Orthorhombic BaLuO2I from first principles

BaLuO2I was derived from BaBiO2I (Cmcm) by replacing Bi by Lu.

Method
Structure relaxed by PBEsol in a DFT program. Also run on that structure: the hybrid HSE06. Relaxed separately: the machine-learned potential SevenNet-0 and r2SCAN+D3(BJ).

Computing times, on virtual CPUs of a shared Intel Xeon (Granite Rapids) server
Method | k-points | One run
PBEsol | 5×5×4 | 47 s on 1 CPU
r2SCAN+D3(BJ) | 5×5×4 | 71 s on 1 CPU
HSE06 | 3×3×3 | 2.7 min on 2 CPUs
SevenNet-0 | n/a | under 1 s on 1 CPU
One run is the wall time to compute the 10-atom cell from scratch, at fixed geometry with those k-points, plus any analysis of its bands, orbitals and charges, which differs between methods.

A machine-learned potential finds that this structure, once disturbed, distorts and gains at least 39 meV per atom. Spin-orbit coupling is left out of the properties listed below, though the crystal holds I. The formation energy's elemental references include the I2 molecule.

Structure
The crystal is orthorhombic (Cmcm). Its primitive cell in POSCAR format:
BaLuO2I
1.0
3.0251 -6.8428 0
3.0251 6.8428 0
0 0 5.7688
O I Ba Lu
4 2 2 2
Direct
0.7767 0.7767 0.5
0.2233 0.2233 0.5
0.2233 0.2233 0
0.7767 0.7767 0
0.2454 0.7546 0.75
0.7546 0.2454 0.25
0.5956 0.4044 0.75
0.4044 0.5956 0.25
0.0582 0.9418 0.25
0.9418 0.0582 0.75

Lu has 4 O at 2.13 Å.

Properties
Property | Method and value
Band gap (eV) | PBEsol gives 2.69, HSE06 gives 4.15, r2SCAN+D3(BJ) gives 3.28
Formation energy (eV/atom) | PBEsol gives −2.823, SevenNet-0 gives −2.818, r2SCAN+D3(BJ) gives −3.081
Volume per atom (Å³) | PBEsol gives 23.88, SevenNet-0 gives 25.59, r2SCAN+D3(BJ) gives 24.41
Harmonic-mean electron mass (m_e) | PBEsol gives 0.340, r2SCAN+D3(BJ) gives 0.396
Highest TO phonon at Γ (cm⁻¹) | PBEsol gives 592, SevenNet-0 gives 574

In PBEsol the gap is indirect; the valence edge is mainly O p; the conduction edge is mainly Lu s, Lu d and I s.

Stability
At 0 K, PBEsol finds it unstable against strain.